Relaxed structures: Mg3Zn3S4Te2

In Mg3Zn3S4Te2, every Mg atom was replaced by Be, Hg or Pb. Each began in the structure of Mg3Zn3S4Te2, and the atoms and the lattice relaxed within its symmetry.

Mg3Zn3S4Te2 (P3m1), relaxed in PBEsol (VASP):
{"group": "P3m1", "cell": {"a": 4.032, "c": 20.285}, "sites": [["Mg", "1a", 0, 0, 0.0235], ["Mg", "1a", 0, 0, 0.4764], ["Mg", "1c", "2/3", "1/3", 0.6774], ["S", "1a", 0, 0, 0.1438], ["S", "1b", "1/3", "2/3", 0.2908], ["S", "1c", "2/3", "1/3", 0.4381], ["S", "1c", "2/3", "1/3", 0.7977], ["Te", "1a", 0, 0, 0.6124], ["Te", "1b", "1/3", "2/3", 0.959], ["Zn", "1b", "1/3", "2/3", 0.1765], ["Zn", "1b", "1/3", "2/3", 0.8306], ["Zn", "1c", "2/3", "1/3", 0.3237]]}

Mg3Zn3S4Te2 (P3m1), relaxed in WC (GPAW):
{"group": "P3m1", "cell": {"a": 4.029, "c": 20.282}, "sites": [["Mg", "1a", 0, 0, 0.0235], ["Mg", "1a", 0, 0, 0.4764], ["Mg", "1c", "2/3", "1/3", 0.6775], ["S", "1a", 0, 0, 0.1439], ["S", "1b", "1/3", "2/3", 0.2908], ["S", "1c", "2/3", "1/3", 0.4378], ["S", "1c", "2/3", "1/3", 0.7979], ["Te", "1a", 0, 0, 0.6124], ["Te", "1b", "1/3", "2/3", 0.9589], ["Zn", "1b", "1/3", "2/3", 0.1765], ["Zn", "1b", "1/3", "2/3", 0.8308], ["Zn", "1c", "2/3", "1/3", 0.3235]]}

Mg3Zn3S4Te2 (P3m1), relaxed in BEEF-vdW (VASP):
{"group": "P3m1", "cell": {"a": 4.122, "c": 20.536}, "sites": [["Mg", "1a", 0, 0, 0.0222], ["Mg", "1a", 0, 0, 0.4772], ["Mg", "1c", "2/3", "1/3", 0.6759], ["S", "1a", 0, 0, 0.142], ["S", "1b", "1/3", "2/3", 0.2914], ["S", "1c", "2/3", "1/3", 0.4405], ["S", "1c", "2/3", "1/3", 0.7956], ["Te", "1a", 0, 0, 0.6132], ["Te", "1b", "1/3", "2/3", 0.96], ["Zn", "1b", "1/3", "2/3", 0.1764], ["Zn", "1b", "1/3", "2/3", 0.8302], ["Zn", "1c", "2/3", "1/3", 0.3253]]}

Mg3Zn3S4Te2 (P3m1), relaxed in HSE06 (VASP):
{"group": "P3m1", "cell": {"a": 4.075, "c": 20.361}, "sites": [["Mg", "1a", 0, 0, 0.0223], ["Mg", "1a", 0, 0, 0.4774], ["Mg", "1c", "2/3", "1/3", 0.6764], ["S", "1a", 0, 0, 0.1423], ["S", "1b", "1/3", "2/3", 0.2911], ["S", "1c", "2/3", "1/3", 0.44], ["S", "1c", "2/3", "1/3", 0.7964], ["Te", "1a", 0, 0, 0.6134], ["Te", "1b", "1/3", "2/3", 0.9598], ["Zn", "1b", "1/3", "2/3", 0.176], ["Zn", "1b", "1/3", "2/3", 0.8302], ["Zn", "1c", "2/3", "1/3", 0.3248]]}

Mg3Zn3S4Te2 (P3m1), relaxed in LC-ωPBE (VASP):
{"group": "P3m1", "cell": {"a": 4.007, "c": 20.218}, "sites": [["Mg", "1a", 0, 0, 0.0229], ["Mg", "1a", 0, 0, 0.4772], ["Mg", "1c", "2/3", "1/3", 0.6773], ["S", "1a", 0, 0, 0.1429], ["S", "1b", "1/3", "2/3", 0.2907], ["S", "1c", "2/3", "1/3", 0.4385], ["S", "1c", "2/3", "1/3", 0.7973], ["Te", "1a", 0, 0, 0.613], ["Te", "1b", "1/3", "2/3", 0.9591], ["Zn", "1b", "1/3", "2/3", 0.1765], ["Zn", "1b", "1/3", "2/3", 0.8307], ["Zn", "1c", "2/3", "1/3", 0.3241]]}

Mg3Zn3S4Te2 (P3m1), relaxed in AM05 (SIESTA):
{"group": "P3m1", "cell": {"a": 4.053, "c": 20.324}, "sites": [["Mg", "1a", 0, 0, 0.0241], ["Mg", "1a", 0, 0, 0.4758], ["Mg", "1c", "2/3", "1/3", 0.6776], ["S", "1a", 0, 0, 0.1452], ["S", "1b", "1/3", "2/3", 0.2906], ["S", "1c", "2/3", "1/3", 0.4368], ["S", "1c", "2/3", "1/3", 0.7989], ["Te", "1a", 0, 0, 0.6128], ["Te", "1b", "1/3", "2/3", 0.9595], ["Zn", "1b", "1/3", "2/3", 0.1763], ["Zn", "1b", "1/3", "2/3", 0.8301], ["Zn", "1c", "2/3", "1/3", 0.3223]]}

Be3Zn3S4Te2 (P3m1), relaxed in PBEsol (VASP):
{"group": "P3m1", "cell": {"a": 3.792, "c": 18.606}, "sites": [["Be", "1a", 0, 0, 0.014], ["Be", "1a", 0, 0, 0.4906], ["Be", "1c", "2/3", "1/3", 0.671], ["S", "1a", 0, 0, 0.1261], ["S", "1b", "1/3", "2/3", 0.2926], ["S", "1c", "2/3", "1/3", 0.4598], ["S", "1c", "2/3", "1/3", 0.7822], ["Te", "1a", 0, 0, 0.6218], ["Te", "1b", "1/3", "2/3", 0.9646], ["Zn", "1b", "1/3", "2/3", 0.1683], ["Zn", "1b", "1/3", "2/3", 0.8243], ["Zn", "1c", "2/3", "1/3", 0.3348]]}

Be3Zn3S4Te2 (P3m1), relaxed in BEEF-vdW (VASP):
{"group": "P3m1", "cell": {"a": 3.856, "c": 18.931}, "sites": [["Be", "1a", 0, 0, 0.0137], ["Be", "1a", 0, 0, 0.492], ["Be", "1c", "2/3", "1/3", 0.6708], ["S", "1a", 0, 0, 0.1248], ["S", "1b", "1/3", "2/3", 0.2924], ["S", "1c", "2/3", "1/3", 0.4606], ["S", "1c", "2/3", "1/3", 0.781], ["Te", "1a", 0, 0, 0.6223], ["Te", "1b", "1/3", "2/3", 0.9649], ["Zn", "1b", "1/3", "2/3", 0.1678], ["Zn", "1b", "1/3", "2/3", 0.8243], ["Zn", "1c", "2/3", "1/3", 0.3353]]}

Hg3Zn3S4Te2 (P3m1), relaxed in r2SCAN (VASP):
{"group": "P3m1", "cell": {"a": 4.122, "c": 20.807}, "sites": [["Hg", "1a", 0, 0, 0.026], ["Hg", "1a", 0, 0, 0.4773], ["Hg", "1c", "2/3", "1/3", 0.6801], ["S", "1a", 0, 0, 0.1466], ["S", "1b", "1/3", "2/3", 0.2891], ["S", "1c", "2/3", "1/3", 0.4313], ["S", "1c", "2/3", "1/3", 0.8011], ["Te", "1a", 0, 0, 0.6118], ["Te", "1b", "1/3", "2/3", 0.958], ["Zn", "1b", "1/3", "2/3", 0.1773], ["Zn", "1b", "1/3", "2/3", 0.8315], ["Zn", "1c", "2/3", "1/3", 0.3199]]}

Hg3Zn3S4Te2 (P3m1), relaxed in PBEsol (VASP):
{"group": "P3m1", "cell": {"a": 4.09, "c": 20.664}, "sites": [["Hg", "1a", 0, 0, 0.0261], ["Hg", "1a", 0, 0, 0.477], ["Hg", "1c", "2/3", "1/3", 0.6802], ["S", "1a", 0, 0, 0.1466], ["S", "1b", "1/3", "2/3", 0.2895], ["S", "1c", "2/3", "1/3", 0.4319], ["S", "1c", "2/3", "1/3", 0.801], ["Te", "1a", 0, 0, 0.6116], ["Te", "1b", "1/3", "2/3", 0.9578], ["Zn", "1b", "1/3", "2/3", 0.1773], ["Zn", "1b", "1/3", "2/3", 0.8308], ["Zn", "1c", "2/3", "1/3", 0.3202]]}

Hg3Zn3S4Te2 (P3m1), relaxed in BEEF-vdW (VASP):
{"group": "P3m1", "cell": {"a": 4.197, "c": 21.275}, "sites": [["Hg", "1a", 0, 0, 0.0263], ["Hg", "1a", 0, 0, 0.4769], ["Hg", "1c", "2/3", "1/3", 0.6801], ["S", "1a", 0, 0, 0.1468], ["S", "1b", "1/3", "2/3", 0.2889], ["S", "1c", "2/3", "1/3", 0.4305], ["S", "1c", "2/3", "1/3", 0.8012], ["Te", "1a", 0, 0, 0.6114], ["Te", "1b", "1/3", "2/3", 0.9579], ["Zn", "1b", "1/3", "2/3", 0.1781], ["Zn", "1b", "1/3", "2/3", 0.8318], ["Zn", "1c", "2/3", "1/3", 0.3201]]}

Pb3Zn3S4Te2 (P3m1), unstable to distortion according to a learned potential, relaxed in PBEsol (VASP):
{"group": "P3m1", "cell": {"a": 3.963, "c": 24.444}, "sites": [["Pb", "1a", 0, 0, 0.0302], ["Pb", "1a", 0, 0, 0.4664], ["Pb", "1c", "2/3", "1/3", 0.6848], ["S", "1a", 0, 0, 0.1623], ["S", "1b", "1/3", "2/3", 0.2859], ["S", "1c", "2/3", "1/3", 0.4072], ["S", "1c", "2/3", "1/3", 0.8187], ["Te", "1a", 0, 0, 0.6079], ["Te", "1b", "1/3", "2/3", 0.9535], ["Zn", "1b", "1/3", "2/3", 0.1858], ["Zn", "1b", "1/3", "2/3", 0.8403], ["Zn", "1c", "2/3", "1/3", 0.307]]}

Pb3Zn3S4Te2 (P3m1), unstable to distortion according to a learned potential, relaxed in WC (GPAW):
{"group": "P3m1", "cell": {"a": 3.958, "c": 24.39}, "sites": [["Pb", "1a", 0, 0, 0.0301], ["Pb", "1a", 0, 0, 0.4667], ["Pb", "1c", "2/3", "1/3", 0.6849], ["S", "1a", 0, 0, 0.1622], ["S", "1b", "1/3", "2/3", 0.2859], ["S", "1c", "2/3", "1/3", 0.4073], ["S", "1c", "2/3", "1/3", 0.8185], ["Te", "1a", 0, 0, 0.6079], ["Te", "1b", "1/3", "2/3", 0.9533], ["Zn", "1b", "1/3", "2/3", 0.1858], ["Zn", "1b", "1/3", "2/3", 0.8402], ["Zn", "1c", "2/3", "1/3", 0.3071]]}

Pb3Zn3S4Te2 (P3m1), unstable to distortion according to a learned potential, relaxed in BEEF-vdW (VASP):
{"group": "P3m1", "cell": {"a": 4.069, "c": 25.281}, "sites": [["Pb", "1a", 0, 0, 0.0286], ["Pb", "1a", 0, 0, 0.4648], ["Pb", "1c", "2/3", "1/3", 0.6834], ["S", "1a", 0, 0, 0.1638], ["S", "1b", "1/3", "2/3", 0.2869], ["S", "1c", "2/3", "1/3", 0.4082], ["S", "1c", "2/3", "1/3", 0.8192], ["Te", "1a", 0, 0, 0.6086], ["Te", "1b", "1/3", "2/3", 0.9545], ["Zn", "1b", "1/3", "2/3", 0.1858], ["Zn", "1b", "1/3", "2/3", 0.8402], ["Zn", "1c", "2/3", "1/3", 0.306]]}

Pb3Zn3S4Te2 (P3m1), unstable to distortion according to a learned potential, relaxed in HSE06 (VASP):
{"group": "P3m1", "cell": {"a": 4.012, "c": 25.134}, "sites": [["Pb", "1a", 0, 0, 0.0273], ["Pb", "1a", 0, 0, 0.464], ["Pb", "1c", "2/3", "1/3", 0.6825], ["S", "1a", 0, 0, 0.1651], ["S", "1b", "1/3", "2/3", 0.2876], ["S", "1c", "2/3", "1/3", 0.4082], ["S", "1c", "2/3", "1/3", 0.82], ["Te", "1a", 0, 0, 0.6091], ["Te", "1b", "1/3", "2/3", 0.9545], ["Zn", "1b", "1/3", "2/3", 0.1862], ["Zn", "1b", "1/3", "2/3", 0.8399], ["Zn", "1c", "2/3", "1/3", 0.3055]]}

Pb3Zn3S4Te2 (P3m1), unstable to distortion according to a learned potential, relaxed in AM05 (SIESTA):
{"group": "P3m1", "cell": {"a": 4.001, "c": 24.259}, "sites": [["Pb", "1a", 0, 0, 0.0307], ["Pb", "1a", 0, 0, 0.4667], ["Pb", "1c", "2/3", "1/3", 0.6862], ["S", "1a", 0, 0, 0.1632], ["S", "1b", "1/3", "2/3", 0.2857], ["S", "1c", "2/3", "1/3", 0.4065], ["S", "1c", "2/3", "1/3", 0.8188], ["Te", "1a", 0, 0, 0.608], ["Te", "1b", "1/3", "2/3", 0.9534], ["Zn", "1b", "1/3", "2/3", 0.1858], ["Zn", "1b", "1/3", "2/3", 0.8396], ["Zn", "1c", "2/3", "1/3", 0.3055]]}
